ZrAuInSn (Pmmm)

This crystal was derived from ZrAuZnSn (Pmmm) by replacing Zn by In.

How was it computed?
The geometry is from r2SCAN (our DFT code, 500 eV cutoff) under symmetry constraints. Values from PBEsol (our DFT code) follow a separate relaxation.

Computing times, on virtual CPUs of a shared AMD EPYC server
Method | k-points | One run
r2SCAN (our DFT code) | 10×9×9 | 63 s on 1 CPU
PBEsol (our DFT code) | 10×9×9 | 41 s on 1 CPU
MS1 (VASP) | 10×9×9 | not given
SCAN (GPAW) | 10×9×9 | not given
HSE06 (our DFT code) | 8×7×7 | 47 s on 4 CPUs
HSEsol+SOC (our DFT code) | 8×7×7 | 4.1 min on 12 CPUs
One run is the wall time to compute the 4-atom cell from scratch, at fixed geometry with those k-points, plus any analysis of its bands, orbitals and charges, which differs between methods.

The plasma energy is the unscreened one, from the bands' slopes on the Fermi surface, which was sampled on a fine grid of its own, and not on the k-mesh. It is not the plasmon's energy, which is shifted by transitions between bands. Among metals that have been measured, Drude fits to optical data mostly come within 10% of such values for simple and noble metals. They are up to about 40% lower for transition metals and their compounds, and lower still for strongly correlated ones. The mean over directions is a root mean square. Spin-orbit coupling can matter with Au: in tests on metals with 5d elements, it lowered the plasma energy by 5% typically and 17% at most. The resistivity is only the part that phonons cause in a perfect, ordered crystal, by the Boltzmann equation with harmonic phonons and no thermal expansion. In tests, half of 74 compounds measured 1.1 to 2 times r2SCAN's value, or 1.2 to 2.1 times PBEsol's, in part from their defects. A quarter measured more, carbides often several times as much, and a few about a third less than was computed. Spin-orbit coupling is left out, and can matter with Au: in tests with Ta, W, Re, Ir and Pt, leaving it out put the resistivity 4 to 36% low. The mean over directions is the inverse of the mean conductivity, and is near a polycrystal's value.

Where are the atoms?
The crystal is orthorhombic (Pmmm). Its primitive cell in POSCAR format:
ZrAuInSn
1.0
4.1652 0 0
0 4.3469 0
0 0 4.6082
In Zr Sn Au
1 1 1 1
Direct
0.5 0 0.5
0 0 0
0.5 0.5 0
0 0.5 0.5

What does the calculation predict?
Formation energy (eV/atom): r2SCAN gives −0.397, PBEsol gives −0.432
Volume per atom (Å³): r2SCAN gives 20.86, PBEsol gives 20.31
Resistivity from phonons at 300 K (mean over directions), in μΩ cm: r2SCAN gives 24.7, PBEsol gives 21.3
Drude plasma energy (mean over directions), in eV: r2SCAN gives 5.30, PBEsol gives 5.16

It has no band gap in r2SCAN. It has none in HSE06 or HSEsol+SOC either.

What is known of its stability?
At 0 K, r2SCAN finds no imaginary vibration in a supercell of 108 atoms, though the machine-learned potential PET-OMat-S finds a vibration that is very soft or unstable.